Relaxed structures: Pt8Au

One point defect at a time was put into Pt8Au: Pt vacancy (next to 2 Au and 10 Pt); O interstitial; N interstitial. The perfect cell has 27 atoms. Its lattice was held, and the atoms relaxed.

A neutral Pt vacancy (next to 2 Au and 10 Pt) in Pt8Au (I4/mmm), 27-atom cell, relaxed in r2SCAN:
{"group": "Fmm2", "cell": {"a": 11.875, "b": 11.883, "c": 11.875}, "sites": [["Au", "4a", 0, 0, 0.0006], ["Au", "8c", 0, 0.1593, 0.494], ["Pt", "4a", 0, 0, 0.6664], ["Pt", "8c", 0, 0.1622, 0.173], ["Pt", "8c", 0, 0.169, 0.8318], ["Pt", "8d", 0.1625, 0, 0.1724], ["Pt", "8d", 0.1665, 0, 0.8322], ["Pt", "8d", 0.1701, 0, 0.4974], ["Pt", "16e", 0.1663, 0.163, 0.3327], ["Pt", "16e", 0.1667, 0.1668, 0.6665], ["Pt", "16e", 0.1669, 0.1678, 0.0007]]}

A neutral Pt vacancy (next to 2 Au and 10 Pt) in Pt8Au (I4/mmm), 27-atom cell, relaxed in PBEsol:
{"group": "Fmm2", "cell": {"a": 11.802, "b": 11.806, "c": 11.806}, "sites": [["Au", "4a", 0, 0, 0.9994], ["Au", "8d", 0.16, 0, 0.5056], ["Pt", "4a", 0, 0, 0.3335], ["Pt", "8c", 0, 0.163, 0.8281], ["Pt", "8c", 0, 0.167, 0.1677], ["Pt", "8c", 0, 0.1697, 0.5022], ["Pt", "8d", 0.1627, 0, 0.8274], ["Pt", "8d", 0.1688, 0, 0.1683], ["Pt", "16e", 0.1633, 0.1661, 0.6674], ["Pt", "16e", 0.1668, 0.1668, 0.3334], ["Pt", "16e", 0.1676, 0.167, 0.9994]]}

A neutral O interstitial in Pt8Au (I4/mmm), 27-atom cell, relaxed in r2SCAN:
28
Lattice="4.1984 4.1984 -5.9414 -4.1984 4.1984 5.9414 4.1984 -4.1984 5.9414" pbc="T T T"
Au 4.19 4.197 -2.006
Pt 1.418 1.616 -1.864
Pt 1.418 6.777 -1.864
Pt 2.774 2.788 -0.022
Pt 5.604 2.791 -0.017
Pt 2.774 5.605 -0.022
Pt -1.211 4.197 1.815
Au 3.998 4.197 1.806
Pt 1.406 1.403 1.968
Pt 4.198 1.399 1.962
Pt 1.377 4.197 1.97
Pt 2.786 -0.002 3.928
Pt 5.569 -0.002 3.942
Pt 0.013 2.802 3.95
Pt 2.8 2.787 3.936
Pt 0.013 5.592 3.95
Pt 4.19 -1.389 5.916
Pt 1.406 1.405 5.924
Pt 4.19 1.386 5.916
Pt -1.388 4.197 5.93
Pt 1.397 4.197 5.925
Pt 2.787 -2.783 7.901
Pt -2.792 2.793 7.909
Pt -0.001 2.796 7.903
Pt 2.787 2.78 7.901
O 1.474 -0.002 8.971
Pt -1.398 1.408 9.877
Au 0.006 -0.002 11.863

A neutral O interstitial in Pt8Au (I4/mmm), 27-atom cell, relaxed in PBEsol:
28
Lattice="4.174 4.174 -5.9009 -4.174 4.174 5.9009 4.174 -4.174 5.9009" pbc="T T T"
Au 4.169 4.172 -1.992
Pt 1.405 1.605 -1.851
Pt 1.405 6.74 -1.851
Pt 2.761 2.772 -0.021
Pt 5.572 2.775 -0.017
Pt 2.761 5.573 -0.021
Pt -1.202 4.172 1.806
Au 3.978 4.172 1.798
Pt 4.173 1.39 1.948
Pt 1.399 1.394 1.955
Pt 1.372 4.172 1.954
Pt 2.772 -0.002 3.903
Pt 5.541 -0.002 3.915
Pt 0.01 2.786 3.921
Pt 2.782 2.771 3.909
Pt 0.01 5.559 3.921
Pt 4.168 -1.381 5.877
Pt 1.398 1.396 5.884
Pt 4.168 1.378 5.877
Pt -1.383 4.172 5.886
Pt 1.387 4.172 5.884
Pt 2.77 -2.767 7.849
Pt -0.001 2.781 7.849
Pt 2.77 2.764 7.849
Pt -2.775 2.777 7.855
O 1.459 -0.002 8.904
Pt -1.392 1.4 9.81
Au 0.004 -0.002 11.783

A neutral N interstitial in Pt8Au (I4/mmm), 27-atom cell, relaxed in r2SCAN:
28
Lattice="4.1984 4.1984 -5.9414 -4.1984 4.1984 5.9414 4.1984 -4.1984 5.9414" pbc="T T T"
Au 4.198 4.138 -2.021
Pt 1.563 1.364 -1.911
Pt 6.834 1.364 -1.911
Pt 2.795 2.723 -0.036
Pt 5.602 2.723 -0.036
Pt 2.787 5.553 -0.04
Pt 4.198 -1.292 1.84
Au 4.198 4.007 1.838
Pt 4.198 1.336 1.941
Pt 1.404 1.352 1.948
Pt 6.993 1.352 1.948
Pt 1.391 4.143 1.937
Pt 1.407 6.935 1.94
Pt 2.802 -0.032 3.935
Pt 5.595 -0.032 3.935
Pt 0 2.738 3.912
Pt 2.786 2.736 3.92
Pt 5.611 2.736 3.92
Pt 0 5.522 3.916
Pt 4.198 -1.429 5.918
Pt 4.198 1.348 5.907
Pt 1.411 1.354 5.901
Pt -1.39 4.138 5.897
Pt 1.39 4.138 5.897
Au 4.198 4.15 5.905
Pt 2.807 -0.056 7.878
Pt 2.791 2.737 7.881
N 0 1.428 8.941

A neutral N interstitial in Pt8Au (I4/mmm), 27-atom cell, relaxed in PBEsol:
28
Lattice="4.174 4.174 -5.9009 -4.174 4.174 5.9009 4.174 -4.174 5.9009" pbc="T T T"
Au 4.174 4.117 -2.008
Pt 1.556 1.352 -1.897
Pt 6.792 1.352 -1.897
Pt 2.778 2.711 -0.035
Pt 5.57 2.711 -0.035
Pt 2.771 5.521 -0.04
Pt 4.174 -1.284 1.825
Au 4.174 3.986 1.827
Pt 1.396 1.346 1.934
Pt 4.174 1.33 1.928
Pt 6.952 1.346 1.934
Pt 1.383 4.119 1.924
Pt 1.399 6.894 1.927
Pt 2.786 -0.035 3.906
Pt 5.562 -0.035 3.906
Pt 0 2.725 3.887
Pt 2.77 2.719 3.893
Pt 5.578 2.719 3.893
Pt 0 5.494 3.891
Pt 4.174 -1.424 5.875
Pt 1.403 1.347 5.861
Pt 4.174 1.338 5.866
Pt -1.382 4.116 5.859
Pt 1.382 4.116 5.859
Au 4.174 4.125 5.866
Pt 2.791 -0.055 7.825
Pt 2.775 2.72 7.828
N 0 1.416 8.877
